Computed properties of YHfPtPd (F-43m)

YHfPtPd was derived from YScPtPd (F-43m) by replacing Sc by Hf.

r2SCAN: meta-GGA DFT (our DFT code), gave the structure
HSE06: hybrid DFT (our DFT code), relaxed for itself
PBEsol: plane-wave DFT (our DFT code), relaxed for itself
MACE-MPA-0: machine-learned potential, relaxed for itself

Computing times, on virtual CPUs of a shared AMD EPYC server
Method | k-points | One run
r2SCAN (our DFT code) | 9×9×9 | 29 s on 1 CPU
r2SCAN (GPAW) | 9×9×9 | not given
PBEsol (our DFT code) | 9×9×9 | 21 s on 1 CPU
MS2 (GPAW) | 9×9×9 | not given
HSE06 (our DFT code) | 7×7×7 | 31 s on 4 CPUs
MACE-MPA-0 | n/a | under 1 s on 1 CPU
PBEsol+DMFT (w2dynamics) | 16×16×16 | not given
One run is the wall time to compute the 4-atom cell from scratch, at fixed geometry with those k-points, plus any analysis of its bands, orbitals and charges, which differs between methods. DMFT's k-points and times are for primitive cells, which can have fewer atoms, and one run covers its bands and all the iterations of its loop.

A machine-learned potential finds that this structure, once disturbed, distorts and gains at least 106 meV per atom. HSE06 tends to make a metal's bands too wide and its moments too large, so a GGA is often nearer to measurement. The density of states is a broadened average over interpolated bands, and can be 20% or more from the value at the Fermi level itself.

{"space_group": "F-43m (No. 216)", "abc_angstrom": [6.791, 6.791, 6.791], "angles": [90, 90, 90], "sites": [["Hf", "4b", 0, 0, 0.5], ["Y", "4a", 0, 0, 0], ["Pd", "4c", 0.25, 0.25, 0.25], ["Pt", "4d", 0.25, 0.25, 0.75]]}

Formation energy (eV/atom): r2SCAN gives −0.905, HSE06 gives −0.971, PBEsol gives −0.851, MACE-MPA-0 gives −0.878
Volume per atom (Å³): r2SCAN gives 19.57, HSE06 gives 19.71, PBEsol gives 19.09, MACE-MPA-0 gives 19.82
Bulk modulus (GPa): PBEsol gives 142
Density of states at E_F (states/eV per atom): r2SCAN gives 0.75, HSE06 gives 0.61, PBEsol gives 0.80
Shear modulus (GPa): PBEsol gives 19
Debye temperature from elasticity (K): PBEsol gives 157
Highest phonon at Γ (cm⁻¹): HSE06 gives 177, PBEsol gives 180, MACE-MPA-0 gives 160

It has no band gap in r2SCAN. It has none in HSE06 either. VdW-DF2 in the program VASP disagrees on the volume per atom, giving 21.25 Å³. Dynamical mean-field theory (PBEsol+DMFT in w2dynamics; U = 5.1 eV and J = 0.7 eV on Pd d) describes the paramagnet at 600 K. Such results depend on U and J. The paramagnet is a Fermi liquid. It has a mass enhancement of 1.0 and no large unscreened d moment.

At 0 K, PBEsol finds no imaginary vibration at the zone centre, though HSE06 finds it unstable against strain.